Relaxed structures: TaGe2

One point defect at a time was put into TaGe2: Ge vacancy; Ta vacancy; C interstitial. The perfect cell has 27 atoms. Its lattice was held, and the atoms relaxed.

A neutral Ge vacancy in TaGe2 (P3212), 27-atom cell, relaxed in r2SCAN (VASP):
{"group": "C2", "cell": {"a": 14.374, "b": 8.613, "c": 8.379, "beta": 123.35}, "sites": [["Ge", "2b", 0, 0.0172, 0.5], ["Ge", "4c", 0.0255, 0.7482, 0.2143], ["Ge", "4c", 0.0293, 0.0899, 0.2287], ["Ge", "4c", 0.1395, 0.5839, 0.1066], ["Ge", "4c", 0.1448, 0.2445, 0.1198], ["Ge", "4c", 0.1542, 0.4897, 0.805], ["Ge", "4c", 0.1665, 0.8313, 0.8351], ["Ge", "4c", 0.1784, 0.2544, 0.5465], ["Ge", "4c", 0.1925, 0.5844, 0.5463], ["Ta", "2b", 0, 0.6836, 0.5], ["Ta", "4c", 0.0275, 0.4152, 0.2082], ["Ta", "4c", 0.1409, 0.9185, 0.1155], ["Ta", "4c", 0.1707, 0.1634, 0.8409], ["Ta", "4c", 0.1914, 0.9109, 0.5497]]}

A neutral Ta vacancy in TaGe2 (P3212), 27-atom cell, relaxed in r2SCAN (VASP):
{"group": "C2", "cell": {"a": 14.374, "b": 8.613, "c": 8.379, "beta": 123.35}, "sites": [["Ge", "2b", 0, 0.3367, 0.5], ["Ge", "2b", 0, 0.6614, 0.5], ["Ge", "4c", 0.0286, 0.079, 0.2374], ["Ge", "4c", 0.0305, 0.417, 0.2268], ["Ge", "4c", 0.1367, 0.9211, 0.108], ["Ge", "4c", 0.1404, 0.5828, 0.1146], ["Ge", "4c", 0.1657, 0.8369, 0.833], ["Ge", "4c", 0.1659, 0.1636, 0.8279], ["Ge", "4c", 0.1838, 0.9208, 0.5472], ["Ge", "4c", 0.1932, 0.5793, 0.5523], ["Ta", "4c", 0.0285, 0.7491, 0.2201], ["Ta", "4c", 0.1383, 0.2492, 0.1082], ["Ta", "4c", 0.1678, 0.5009, 0.8376], ["Ta", "4c", 0.195, 0.2512, 0.5514]]}

A neutral Ta vacancy in TaGe2 (P3212), 27-atom cell, relaxed in PBEsol (GPAW):
{"group": "C2", "cell": {"a": 14.356, "b": 8.564, "c": 8.358, "beta": 123.58}, "sites": [["Ge", "2b", 0, 0.3353, 0.5], ["Ge", "2b", 0, 0.6629, 0.5], ["Ge", "4c", 0.0283, 0.0794, 0.2371], ["Ge", "4c", 0.03, 0.4166, 0.2262], ["Ge", "4c", 0.1367, 0.921, 0.1085], ["Ge", "4c", 0.1403, 0.5825, 0.1145], ["Ge", "4c", 0.1654, 0.8361, 0.8332], ["Ge", "4c", 0.1661, 0.1644, 0.8281], ["Ge", "4c", 0.184, 0.9206, 0.5483], ["Ge", "4c", 0.1933, 0.5797, 0.5526], ["Ta", "4c", 0.0285, 0.7489, 0.2201], ["Ta", "4c", 0.1385, 0.2492, 0.1083], ["Ta", "4c", 0.1679, 0.5008, 0.8375], ["Ta", "4c", 0.1953, 0.2515, 0.5519]]}

A neutral C interstitial in TaGe2 (P3212), 27-atom cell, relaxed in r2SCAN (VASP):
28
Lattice="4.9728 0 6.7435 -2.4864 4.3066 6.7435 -2.4864 -4.3066 6.7435" pbc="T T T"
Ge 0.105 -1.337 3.313
Ta -0.951 -2.156 5.539
Ge -1.137 0.748 5.594
Ge 1.327 -0.657 5.652
C -2.441 -1.714 6.784
Ge -1.191 -3.599 7.883
Ta 1.261 -2.119 7.906
Ge 3.795 -0.684 7.908
Ge -1.099 -0.605 7.926
Ge 1.223 0.71 7.901
Ta -1.205 2.144 7.851
Ge -2.447 -2.817 10.134
Ta 2.532 0.045 10.138
Ta 0.045 -4.23 10.155
Ge 2.537 -2.817 10.177
Ge 0.045 -1.39 10.155
Ta -2.442 0.045 10.173
Ge 0.045 1.445 10.155
Ge 1.281 -3.599 12.427
Ta -1.171 -2.119 12.405
Ge -3.705 -0.684 12.403
Ge 1.189 -0.605 12.384
Ge -1.133 0.71 12.41
Ta 1.295 2.144 12.46
Ge -1.237 -0.657 14.659
Ge 1.227 0.748 14.717
Ta 1.041 -2.156 14.772
Ge -0.015 -1.337 16.998

A neutral C interstitial in TaGe2 (P3212), 27-atom cell, relaxed in PBEsol (GPAW):
28
Lattice="4.9447 0 6.7385 -2.4724 4.2822 6.7385 -2.4724 -4.2822 6.7385" pbc="T T T"
Ge 0.106 -1.324 3.307
Ta -0.94 -2.143 5.525
Ge 1.328 -0.657 5.646
Ge -1.138 0.734 5.597
C -2.427 -1.747 6.779
Ta -1.202 2.133 7.846
Ge -1.194 -3.561 7.877
Ta 1.26 -2.107 7.902
Ge 3.762 -0.682 7.9
Ge -1.092 -0.607 7.922
Ge 1.217 0.709 7.895
Ta 0.045 -4.2 10.148
Ge -2.437 -2.797 10.133
Ge 0.045 -1.383 10.148
Ta 2.517 0.044 10.133
Ge 0.045 1.447 10.148
Ge 2.527 -2.797 10.163
Ta -2.427 0.044 10.163
Ge 1.284 -3.561 12.419
Ta -1.17 -2.107 12.394
Ge -3.672 -0.682 12.396
Ge 1.182 -0.607 12.374
Ge -1.128 0.709 12.401
Ta 1.292 2.133 12.45
Ge -1.238 -0.657 14.649
Ge 1.228 0.734 14.699
Ta 1.029 -2.143 14.771
Ge -0.016 -1.324 16.989
